Relaxed structures: In3AsSb2

Films of In3AsSb2 with (100) faces were cut to different thicknesses. Each has the bulk's composition, and bare surfaces. Indices refer to the conventional cell of the ordered crystal (I-4m2). On the cubic axes of the simpler crystal in which As and Sb aren't told apart, (100) is of the type {110}. The in-plane lattice was held at the bulk's, and all atoms relaxed.

The (100) surface of In3AsSb2 (I-4m2), 4.5 Å film, relaxed in r2SCAN (VASP):
12
Lattice="4.5389 0 0 0 19.1846 0 0 0 15.2599" pbc="T T F"
Sb 0 10.875 6.04
Sb 0 17.417 5.988
As 0 4.557 6.576
In 2.269 16.194 7.102
In 2.269 9.796 7.299
In 2.269 3.51 7.53
In 0 13.102 7.73
In 0 0.204 7.961
In 0 6.602 8.158
As 2.269 14.15 8.683
Sb 2.269 1.283 9.22
Sb 2.269 7.825 9.272

The (100) surface of In3AsSb2 (I-4m2), 6.8 Å film, relaxed in r2SCAN (VASP):
18
Lattice="4.5389 0 0 0 19.1846 0 0 0 17.5198" pbc="T T F"
Sb 0 11.364 6.162
Sb 0 17.507 6.173
As 0 4.828 6.35
In 2.269 3.532 6.916
In 2.269 9.894 6.898
In 2.269 16.064 6.955
Sb 2.269 1.358 8.76
In 0 6.015 8.76
Sb 2.269 7.754 8.76
In 0 12.618 8.76
As 2.269 14.132 8.76
In 0 18.794 8.76
In 2.269 3.532 10.604
In 2.269 9.894 10.622
In 2.269 16.064 10.565
As 0 4.828 11.17
Sb 0 17.507 11.347
Sb 0 11.364 11.358

The (100) surface of In3AsSb2 (I-4m2), 9.0 Å film, relaxed in r2SCAN (VASP):
24
Lattice="4.5389 0 0 0 19.1846 0 0 0 19.7797" pbc="T T F"
Sb 0 17.293 6.136
As 0 4.902 6.222
Sb 0 11.466 6.236
In 2.269 3.66 6.89
In 2.269 10.042 7.071
In 2.269 16.021 7.196
In 0 6.182 8.549
In 0 18.934 8.462
Sb 2.269 1.446 8.634
Sb 2.269 7.861 8.834
In 0 12.714 8.801
As 2.269 14.179 9.053
As 0 4.587 10.726
Sb 0 17.453 10.945
In 2.269 3.121 10.979
Sb 0 11.038 11.146
In 2.269 15.775 11.231
In 2.269 9.342 11.318
In 0 6.429 12.584
In 0 0.45 12.709
In 0 13.252 12.889
Sb 2.269 1.873 13.544
Sb 2.269 7.701 13.643
As 2.269 14.495 13.558

The (100) surface of In3AsSb2 (I-4m2), 9.0 Å film, relaxed in PBEsol (VASP):
24
Lattice="4.5195 0 0 0 19.0687 0 0 0 19.7797" pbc="T T F"
Sb 0 17.183 6.14
As 0 4.876 6.226
Sb 0 11.405 6.253
In 2.26 3.642 6.924
In 2.26 9.999 7.114
In 2.26 15.933 7.226
In 0 6.146 8.549
In 0 18.808 8.457
Sb 2.26 1.425 8.643
In 0 12.63 8.813
Sb 2.26 7.812 8.854
As 2.26 14.087 9.071
As 0 4.553 10.709
Sb 0 17.346 10.926
In 2.26 3.096 10.967
Sb 0 10.959 11.137
In 2.26 15.681 11.231
In 2.26 9.274 11.322
In 0 6.399 12.554
In 0 0.465 12.666
In 0 13.177 12.856
Sb 2.26 1.871 13.527
Sb 2.26 7.649 13.64
As 2.26 14.41 13.553
